Tetragonal Ti3W2V from first principles

This crystal was built from Ta3W2Mo (P4/mmm) by replacing Mo by V, then replacing Ta by Ti.

Method
Our DFT code relaxed the cell in r2SCAN, with our DFT code's soft PAW datasets, plane waves to 500 eV, Gaussian smearing of 0.1 eV. A copy was also relaxed with the hybrid HSE06 (our DFT code), PBEsol (our DFT code) and the machine-learned potential SevenNet-0.

Computing times, on virtual CPUs of a shared Intel Xeon server
Method | k-points | One run
r2SCAN (our DFT code) | 11×11×4 | 1.8 min on 1 CPU
PBEsol (our DFT code) | 11×11×4 | 39 s on 1 CPU
r2SCAN+SOC (VASP) | 11×11×4 | not given
r2SCAN (our DFT code, second run) | 11×11×4 | 36 s on 1 CPU
HSE06 (our DFT code) | 9×9×3 | 94 s on 2 CPUs
SevenNet-0 | n/a | under 1 s on 1 CPU
One run is the wall time to compute the 6-atom cell from scratch, at fixed geometry with those k-points, plus any analysis of its bands, orbitals and charges, which differs between methods.

The properties listed below are for a state without spin. A further run found that under PBEsol a magnetic state lies lower, so the missing moment comes from the set-up and isn't that functional's prediction. Bulk Ti3W2V was computed without spin, since parallel spins gain little or nothing in it. At its relaxed geometry under PBEsol, an antiparallel start keeps its moments and ends about 55 meV per magnetic atom lower, so the moment, gap and stability given are not the ground state's. HSE06 tends to make a metal's bands too wide and its moments too large, so a GGA is often nearer to measurement. The density of states is a broadened average over interpolated bands, and can be 20% or more from the value at the Fermi level itself. A review of the runs doubts the density of states and highest phonon at Γ from HSE06 (our DFT code), as this method may have relaxed the cell to another structure than the given one.

Structure
Tetragonal, P4/mmm (No. 123), with a = 3.164 Å, c = 9.371 Å
V 1d (1/2, 1/2, 1/2)
Ti 1a (0, 0, 0), 2g (0, 0, 0.336)
W 2h (1/2, 1/2, 0.173)

Properties
Property | Method and value
Formation energy (eV/atom) | r2SCAN gives 0.133, HSE06 gives 0.158, PBEsol gives 0.091, SevenNet-0 gives −0.117
Volume per atom (Å³) | r2SCAN gives 15.63, HSE06 gives 15.69, PBEsol gives 15.23, SevenNet-0 gives 15.65
Bulk modulus (GPa) | HSE06 gives 182, PBEsol gives 182, SevenNet-0 gives 174
Density of states at E_F (states/eV per atom) | r2SCAN gives 1.79, HSE06 gives 0.90, PBEsol gives 1.84
Shear modulus (GPa) | HSE06 gives 41, PBEsol gives 37, SevenNet-0 gives 29
Debye temperature from elasticity (K) | HSE06 gives 275, PBEsol gives 259, SevenNet-0 gives 229
Highest phonon at Γ (cm⁻¹) | r2SCAN gives 253, HSE06 gives 296, PBEsol gives 254, SevenNet-0 gives 263

It has no band gap in r2SCAN, and the states at the Fermi level are mainly Ti d, W d and V d. It has none in HSE06 either.

Stability
At 0 K, r2SCAN finds no imaginary vibration at the zone centre. In r2SCAN it is unstable against its elements, as long as it has no moment.